Relaxed structures: AgAlO2

The amount of Ga in AgAlO2 was varied, by putting it in place of one Ag atom in cells of 32 and 16 atoms. In each cell the atoms and the lattice relaxed.

AgAlO2 (Pna21), relaxed in PBEsol:
{"group": "Pna2_1", "cell": {"a": 5.35, "b": 6.896, "c": 5.447}, "sites": [["Ag", "4a", 0.0576, 0.8557, 0.9903], ["Al", "4a", 0.0712, 0.3758, 0.9984], ["O", "4a", 0.0341, 0.4317, 0.6843], ["O", "4a", 0.1091, 0.8337, 0.5622]]}

Ga substituting for Ag in AgAlO2 (Pna21), 12.5% Ga, relaxed in PBEsol:
32
Lattice="-5.4548 -0.1777 5.2454 5.485 0.1695 5.2722 5.6949 7.1308 0.007" pbc="T T T"
O 0.883 1.422 1.967
O 3.547 2.399 2.379
Ag 5.532 6.445 2.477
Ag 2.421 4.497 2.615
Al 2.493 0.992 2.654
Al -0.25 2.644 2.65
O 2.45 0.59 4.371
O 0.14 2.796 4.355
O 5.63 3.041 4.392
O -3.202 0.431 4.461
O 4.845 5.814 4.708
O 2.218 4.681 4.98
O 7.623 4.958 5.059
Ag 0.152 0.665 5.176
Ga 5.791 1.14 5.26
Ag -2.153 2.546 5.255
Ag 3.297 2.554 5.33
Al 0.517 4.255 5.271
Al 5.932 4.548 5.303
Al 3.206 6.121 5.292
Al 8.729 6.331 5.311
O 0.295 4.035 7.004
O 5.591 4.267 7.004
O 3.229 6.517 7.002
O 8.724 6.685 7.056
O 0.814 1.278 7.407
O 3.537 2.335 7.743
Al -0.209 2.624 7.903
Al 2.454 0.946 7.959
Ag 2.499 4.524 7.953
Ag 5.504 6.43 7.993
O 4.847 5.619 9.999

Ga substituting for Ag in AgAlO2 (Pna21), 12.5% Ga, relaxed in r2SCAN:
32
Lattice="-5.546 -0.1231 5.2048 5.5285 0.1321 5.1819 5.7044 7.1527 -0.0071" pbc="T T T"
O 0.965 1.508 1.931
O 3.659 2.342 2.317
Ag 5.513 6.47 2.375
Ag 2.497 4.427 2.55
Al 2.551 0.992 2.598
Al -0.214 2.666 2.63
O 2.5 0.598 4.305
O 0.139 2.798 4.338
O -3.159 0.538 4.42
O 5.604 2.982 4.392
O 4.748 5.786 4.639
O 2.046 4.851 4.885
O 7.496 5.038 4.931
Ag 0.144 0.623 5.122
Ga 5.939 1.085 5.179
Ag 3.098 2.696 5.212
Ag -2.283 2.76 5.161
Al 0.397 4.299 5.228
Al 5.854 4.545 5.232
Al 3.137 6.197 5.213
Al 8.689 6.317 5.207
O 5.593 4.289 6.943
O 3.165 6.579 6.916
O 8.696 6.682 6.939
O 0.276 4.07 6.968
O 0.853 1.333 7.343
O 3.646 2.267 7.568
Al 2.495 0.955 7.831
Al -0.208 2.64 7.837
Ag 2.583 4.462 7.816
Ag 5.478 6.476 7.974
O 4.622 5.449 9.868

Ga substituting for Ag in AgAlO2 (Pna21), 12.5% Ga, relaxed in HSE06:
32
Lattice="-5.5353 -0.0944 5.2589 5.5328 0.107 5.2518 5.6664 7.1387 0.0035" pbc="T T T"
O 0.922 1.464 2.01
O 3.629 2.334 2.349
Ag 5.431 6.41 2.431
Al 2.531 0.973 2.631
Ag 2.475 4.439 2.597
Al -0.238 2.668 2.655
O 2.517 0.561 4.338
O -3.128 0.535 4.445
O 0.08 2.839 4.368
O 5.568 3.014 4.42
O 4.763 5.811 4.752
O 2.06 4.833 4.943
O 7.516 4.988 4.996
Ag 0.205 0.68 5.222
Ga 5.926 1.075 5.243
Ag -2.291 2.752 5.232
Ag 3.141 2.651 5.277
Al 0.399 4.312 5.285
Al 5.858 4.54 5.301
Al 3.128 6.199 5.279
Al 8.681 6.291 5.284
O 0.28 4.05 7.021
O 5.616 4.244 7.01
O 3.114 6.591 6.982
O 8.642 6.678 7.012
O 0.83 1.318 7.483
O 3.617 2.276 7.651
Al 2.486 0.947 7.93
Al -0.222 2.649 7.929
Ag 2.551 4.48 7.917
Ag 5.403 6.424 8.061
O 4.664 5.502 10.049

Ga substituting for Ag in AgAlO2 (Pna21), 12.5% Ga, relaxed in HISS:
32
Lattice="-5.5185 -0.0874 5.2382 5.5099 0.107 5.2251 5.6421 7.1089 0.005" pbc="T T T"
O 0.918 1.466 1.997
O 3.614 2.335 2.339
Ag 5.395 6.37 2.432
Al 2.52 0.977 2.612
Al -0.238 2.662 2.645
Ag 2.465 4.432 2.591
O 2.507 0.559 4.309
O -3.103 0.547 4.422
O 0.079 2.824 4.352
O 5.541 2.996 4.409
O 4.742 5.792 4.735
O 2.044 4.823 4.921
O 7.479 4.967 4.972
Ag 0.222 0.681 5.212
Ga 5.901 1.069 5.224
Ag 3.108 2.644 5.248
Ag -2.289 2.741 5.21
Al 0.392 4.294 5.263
Al 5.83 4.522 5.277
Al 3.111 6.184 5.254
Al 8.641 6.264 5.254
O 3.096 6.579 6.949
O 0.283 4.039 6.996
O 5.598 4.231 6.982
O 8.602 6.66 6.975
O 0.819 1.315 7.455
O 3.598 2.279 7.609
Al 2.473 0.954 7.889
Al -0.225 2.645 7.9
Ag 2.541 4.477 7.883
Ag 5.364 6.391 8.023
O 4.616 5.45 9.998

Ga substituting for Ag in AgAlO2 (Pna21), 25% Ga, relaxed in PBEsol:
16
Lattice="-5.2304 0.082 -0.0858 0.0865 0.0456 5.5382 -0.1057 6.9682 0.0583" pbc="T T T"
Ag -2.311 2.481 0.05
Al -2.265 6.113 0.038
O -5.071 4.001 1.622
O -2.658 6.537 1.71
O -2.092 2.331 2.367
Al -2.999 0.875 2.739
Al -0.42 2.675 2.813
Ag -2.964 4.501 2.824
Ag -0.403 5.895 2.786
O -4.739 1.227 2.996
O -2.681 0.437 4.434
O -0.369 3.37 4.424
O -3.09 4.71 5.148
Ga -4.615 1.108 5.199
O -0.415 6.032 5.332
Al -4.815 4.523 5.469

Ga substituting for Ag in AgAlO2 (Pna21), 25% Ga, relaxed in r2SCAN:
16
Lattice="-5.2177 0.0717 -0.0915 0.0924 0.0536 5.5478 -0.0906 7.0489 0.0674" pbc="T T T"
Ag -2.262 2.529 0.041
Al -2.262 6.186 0.073
O -5.076 3.998 1.576
O -2.645 6.626 1.74
O -2.061 2.32 2.406
Al -2.974 0.881 2.768
Al -0.395 2.706 2.808
Ag -2.955 4.512 2.827
Ag -0.383 5.963 2.777
O -4.703 1.257 3.018
O -0.33 3.507 4.358
O -2.696 0.42 4.461
Ga -4.613 1.067 5.182
O -3.07 4.795 5.194
O -0.411 6.102 5.372
Al -4.793 4.581 5.464

Ga substituting for Ag in AgAlO2 (Pna21), 25% Ga, relaxed in HSE06:
16
Lattice="-5.2746 0.0603 -0.0959 0.0981 0.0498 5.5411 -0.0763 7.0634 0.0621" pbc="T T T"
Ag -2.26 2.552 0.046
Al -2.296 6.191 0.07
O -5.128 4.005 1.573
O -2.648 6.619 1.75
O -2.039 2.296 2.404
Ag -0.37 6.017 2.738
Al -2.979 0.875 2.772
Al -0.374 2.706 2.798
Ag -2.99 4.475 2.816
O -4.708 1.263 2.987
O -0.305 3.482 4.361
O -2.728 0.431 4.475
Ga -4.672 1.052 5.167
O -3.127 4.815 5.178
O -0.445 6.084 5.343
Al -4.849 4.578 5.449

Ga substituting for Ag in AgAlO2 (Pna21), 25% Ga, relaxed in HISS:
16
Lattice="-5.253 0.0599 -0.1003 0.1029 0.0523 5.5146 -0.0757 7.0392 0.0651" pbc="T T T"
Ag -2.238 2.554 0.044
Al -2.286 6.17 0.075
O -5.11 3.996 1.558
O -2.629 6.589 1.753
O -2.027 2.283 2.393
Ag -0.369 6.008 2.72
Al -2.963 0.869 2.763
Al -0.369 2.697 2.781
Ag -2.982 4.443 2.798
O -4.685 1.26 2.988
O -0.301 3.494 4.324
O -2.721 0.431 4.461
Ga -4.653 1.034 5.139
O -3.106 4.804 5.151
O -0.436 6.069 5.314
Al -4.823 4.565 5.414
